Computed properties of RuFeNi4 (Pmmm)

RuFeNi4 was modelled from RuFeIr4 (Pmmm) by replacing Ir by Ni.

The geometry is from PBEsol (VASP, 500 eV cutoff) under symmetry constraints. Values from the machine-learned potential SevenNet-0 follow a separate relaxation.

Computing times, on virtual CPUs of a shared Intel Xeon server
Method | k-points | One run
PBEsol (VASP) | 13×9×4 | not given
r2SCAN (VASP) | 13×9×4 | not given
SevenNet-0 | n/a | under 1 s on 1 CPU
PBEsol+DMFT (w2dynamics) | 14×10×6 | 14 min on 16 CPUs
One run is the wall time to compute the 6-atom cell from scratch, at fixed geometry with those k-points, plus any analysis of its bands, orbitals and charges, which differs between methods. DMFT's k-points and times are for primitive cells, which can have fewer atoms, and one run covers its bands and all the iterations of its loop.

In a related crystal, the magnetocrystalline anisotropy (positive for an easy axis) still moved with levels on about a quarter more k-points along each axis than its usual fine mesh. The anisotropy is the energy with the spins across an axis, as a mean over such directions, less that with them along it. Here that axis is the orthorhombic axis of 7.48 Å. It is the spin-orbit part alone, with no dipolar or shape energy, for a perfectly ordered crystal at 0 K, from the magnetic force theorem on a finer k-mesh than the one listed (in the first method, 26×18×9). In tests on 17 metals, PBEsol gave the measured sign for 16, but came within a factor of two for only 10. Bulk RuFeNi4 was computed with parallel spins. At its relaxed geometry under PBEsol, the lower of two antiparallel starts ends within 15 meV per magnetic atom, so the true order is left open.

Property | Method and value
Formation energy (eV/atom) | PBEsol gives 0.022, SevenNet-0 gives 0.076
Spin moment per atom (μB) | PBEsol gives 0.70
Volume per atom (Å³) | PBEsol gives 11.04, SevenNet-0 gives 11.58
Magnetocrystalline anisotropy (positive for an easy axis), in meV/atom | PBEsol gives 0.043

It has no band gap in PBEsol, and the states at the Fermi level are mainly Ni d and Ru d. r2SCAN in the program VASP disagrees on the spin moment per atom, giving 0.88 μB. Dynamical mean-field theory (PBEsol+DMFT in w2dynamics; U = 6.6 eV and J = 0.82 eV on Fe d; U = 8.5 eV and J = 0.93 eV on Ni d; U = 4.7 eV and J = 0.62 eV on Ru d) describes the paramagnet at 600 K. Such results depend on U and J. The paramagnet is a bad metal, in which d electrons of Fe scatter too strongly to form quasiparticles, so it has no mass enhancement. It has unscreened d moments of up to 2.4 μB.

At 0 K, SevenNet-0 finds no imaginary vibration in a supercell of 48 atoms. In PBEsol it is unstable against its elements.

data_RuFeNi4
_symmetry_space_group_name_H-M 'Pmmm'
_symmetry_Int_Tables_number 47
_cell_length_a 2.514
_cell_length_b 3.523
_cell_length_c 7.481
_cell_angle_alpha 90
_cell_angle_beta 90
_cell_angle_gamma 90
loop_
_atom_site_label
_atom_site_fract_x
_atom_site_fract_y
_atom_site_fract_z
Fe1 0 0 0
Ru1 0.5 0.5 0.5
Ni1 0 0 0.3297
Ni2 0.5 0.5 0.1632